Crystal record: Ti3NbC2 (R-3m)

Ti3NbC2 was modelled from Ti3TaC2 (R-3m) by replacing Ta by Nb.

Method
We optimised the atoms and lattice with plane-wave PBEsol, keeping the symmetry. For comparison we relaxed it with the hybrid HSE06.

Computing times, on virtual CPUs of a shared AMD EPYC server
Method | k-points | One run
PBEsol | 7×7×7 | 33 s on 1 CPU
r2SCAN | 7×7×7 | 58 s on 1 CPU
HSE06 | 7×7×7 | 36 s on 8 CPUs
HSEsol+SOC | 7×7×7 | 3.9 min on 16 CPUs
One run is the wall time to compute the 12-atom cell from scratch, at fixed geometry with those k-points, plus any analysis of its bands, orbitals and charges, which differs between methods.

The formation energy's elemental references include diamond-cubic C. The resistivity is only the part that phonons cause in a perfect, ordered crystal, by the Boltzmann equation with harmonic phonons and no thermal expansion. In tests, half of 74 compounds measured 1.1 to 2 times r2SCAN's value, or 1.2 to 2.1 times PBEsol's, in part from their defects. A quarter measured more, carbides often several times as much, and a few about a third less than was computed. The mean over directions is the inverse of the mean conductivity, and is near a polycrystal's value. HSE06 tends to make a metal's bands too wide and its moments too large, so a GGA is often nearer to measurement.

Structure
The crystal is trigonal (R-3m). Its primitive cell in fractional coordinates:
a, b, c = 5.971, 5.971, 5.971 Å; α, β, γ = 61.98°, 61.98°, 61.98°
C 0 0 0
C 0.5 0.5 0
C 0 0.5 0.5
C 0.5 0 0.5
Ti 0.2448 0.747 0.2448
Ti 0.7552 0.253 0.7552
Ti 0.2448 0.2448 0.747
Ti 0.7552 0.7552 0.253
Ti 0.747 0.2448 0.2448
Ti 0.253 0.7552 0.7552
Nb 0.2517 0.2517 0.2517
Nb 0.7483 0.7483 0.7483

Stability
At 0 K, PBEsol finds no imaginary vibration in a supercell of 96 atoms, though r2SCAN in a DFT program finds an imaginary vibration in a supercell of 96 atoms, which may only come from too few k-points.

Properties
Method | Formation energy (eV/atom) | Volume per atom (Å³) | Resistivity from phonons at 300 K (mean over directions), in μΩ cm | Bulk modulus (GPa)
PBEsol | −0.661 | 13.10 | 32.8 | 164
HSE06 | −0.724 | 13.26 | n/a | n/a

It has no band gap in PBEsol, and the states at the Fermi level are mainly Ti d. It has none in HSE06 or HSEsol+SOC either.